Relaxed structures: C2H7NS

In C2H7NS, every C atom was replaced by Si, Ge or Pb. Each began in the structure of C2H7NS, and the atoms and the lattice relaxed within its symmetry.

C2H7NS (Cc), relaxed in r2SCAN+rVV10:
{"group": "Cc", "cell": {"a": 5.182, "b": 9.145, "c": 8.779, "beta": 99.74}, "sites": [["C", "4a", 0.0745, 0.0019, 0.4883], ["C", "4a", 0.3067, 0.4874, 0.388], ["H", "4a", 0.0516, 0.3748, 0.7349], ["H", "4a", 0.0709, 0.0916, 0.5703], ["H", "4a", 0.1566, 0.4609, 0.4575], ["H", "4a", 0.2171, 0.032, 0.415], ["H", "4a", 0.2234, 0.2916, 0.8922], ["H", "4a", 0.305, 0.4015, 0.3013], ["H", "4a", 0.3764, 0.3434, 0.7397], ["N", "4a", 0.2349, 0.3717, 0.8073], ["S", "4a", 0.1728, 0.1675, 0.0915]]}

C2H7NS (Cc), relaxed in rVV10:
{"group": "Cc", "cell": {"a": 5.2, "b": 9.181, "c": 8.884, "beta": 99.74}, "sites": [["C", "4a", 0.0747, 0.0013, 0.988], ["C", "4a", 0.3071, 0.4843, 0.3873], ["H", "4a", 0.0504, 0.3762, 0.7354], ["H", "4a", 0.0708, 0.089, 0.5689], ["H", "4a", 0.1558, 0.4571, 0.4554], ["H", "4a", 0.2195, 0.0279, 0.416], ["H", "4a", 0.2224, 0.294, 0.893], ["H", "4a", 0.3058, 0.399, 0.3004], ["H", "4a", 0.3764, 0.3439, 0.7409], ["N", "4a", 0.2344, 0.3736, 0.8078], ["S", "4a", 0.1727, 0.1708, 0.093]]}

Si2H7NS (Cc), relaxed in r2SCAN+rVV10:
{"group": "Cc", "cell": {"a": 6.171, "b": 10.506, "c": 8.382, "beta": 105.75}, "sites": [["H", "4a", 0.1791, 0.4739, 0.5674], ["H", "4a", 0.2052, 0.2203, 0.7291], ["H", "4a", 0.2284, 0.0254, 0.3502], ["H", "4a", 0.2922, 0.2025, 0.557], ["H", "4a", 0.3284, 0.4025, 0.8824], ["H", "4a", 0.3909, 0.072, 0.1282], ["H", "4a", 0.4726, 0.1759, 0.7393], ["N", "4a", 0.3025, 0.1653, 0.6744], ["S", "4a", 0.346, 0.3119, 0.3347], ["Si", "4a", 0.2083, 0.0016, 0.173], ["Si", "4a", 0.3564, 0.4753, 0.4781]]}

Si2H7NS (Cc), relaxed in rVV10:
{"group": "Cc", "cell": {"a": 6.195, "b": 10.595, "c": 8.486, "beta": 104.59}, "sites": [["H", "4a", 0.1797, 0.4845, 0.5678], ["H", "4a", 0.2056, 0.2181, 0.7394], ["H", "4a", 0.2235, 0.0338, 0.338], ["H", "4a", 0.2976, 0.2086, 0.5672], ["H", "4a", 0.3296, 0.4013, 0.8752], ["H", "4a", 0.3874, 0.0683, 0.1132], ["H", "4a", 0.4734, 0.1752, 0.7464], ["N", "4a", 0.3048, 0.1666, 0.681], ["S", "4a", 0.3459, 0.3115, 0.344], ["Si", "4a", 0.2064, 0.0009, 0.1652], ["Si", "4a", 0.3559, 0.4804, 0.4765]]}

Ge2H7NS (Cc), relaxed in r2SCAN+rVV10:
{"group": "Cc", "cell": {"a": 6.007, "b": 10.807, "c": 8.566, "beta": 90.44}, "sites": [["Ge", "4a", 0.1612, 0.0211, 0.5289], ["Ge", "4a", 0.2796, 0.4886, 0.1099], ["H", "4a", 0.0336, 0.347, 0.7365], ["H", "4a", 0.1177, 0.4634, 0.9756], ["H", "4a", 0.1738, 0.2898, 0.5815], ["H", "4a", 0.2217, 0.4062, 0.2481], ["H", "4a", 0.2383, 0.1029, 0.9608], ["H", "4a", 0.2993, 0.0513, 0.6749], ["H", "4a", 0.3083, 0.3148, 0.753], ["N", "4a", 0.1847, 0.3475, 0.6792], ["S", "4a", 0.1719, 0.1763, 0.3655]]}

Ge2H7NS (Cc), relaxed in rVV10:
{"group": "Cc", "cell": {"a": 6.085, "b": 10.946, "c": 8.583, "beta": 91.02}, "sites": [["Ge", "4a", 0.1622, 0.0236, 0.9746], ["Ge", "4a", 0.2777, 0.4874, 0.3883], ["H", "4a", 0.0365, 0.343, 0.759], ["H", "4a", 0.116, 0.4645, 0.5219], ["H", "4a", 0.1788, 0.2896, 0.9181], ["H", "4a", 0.2114, 0.4072, 0.2472], ["H", "4a", 0.2377, 0.1005, 0.5452], ["H", "4a", 0.2954, 0.0519, 0.827], ["H", "4a", 0.3115, 0.3133, 0.7473], ["N", "4a", 0.1876, 0.3455, 0.8187], ["S", "4a", 0.1752, 0.1798, 0.1389]]}

Pb2H7NS (Cc), relaxed in rVV10:
{"group": "Cc", "cell": {"a": 7.268, "b": 11.136, "c": 8.73, "beta": 111.38}, "sites": [["H", "4a", 0.0149, 0.3244, 0.4201], ["H", "4a", 0.0712, 0.4464, 0.8048], ["H", "4a", 0.1169, 0.3378, 0.1255], ["H", "4a", 0.27, 0.3875, 0.5621], ["H", "4a", 0.2998, 0.2117, 0.9304], ["H", "4a", 0.3319, 0.2224, 0.7509], ["H", "4a", 0.3765, 0.0913, 0.5148], ["N", "4a", 0.3646, 0.1721, 0.8563], ["Pb", "4a", 0.2871, 0.0539, 0.2842], ["Pb", "4a", 0.3611, 0.495, 0.9419], ["S", "4a", 0.3162, 0.3164, 0.1951]]}
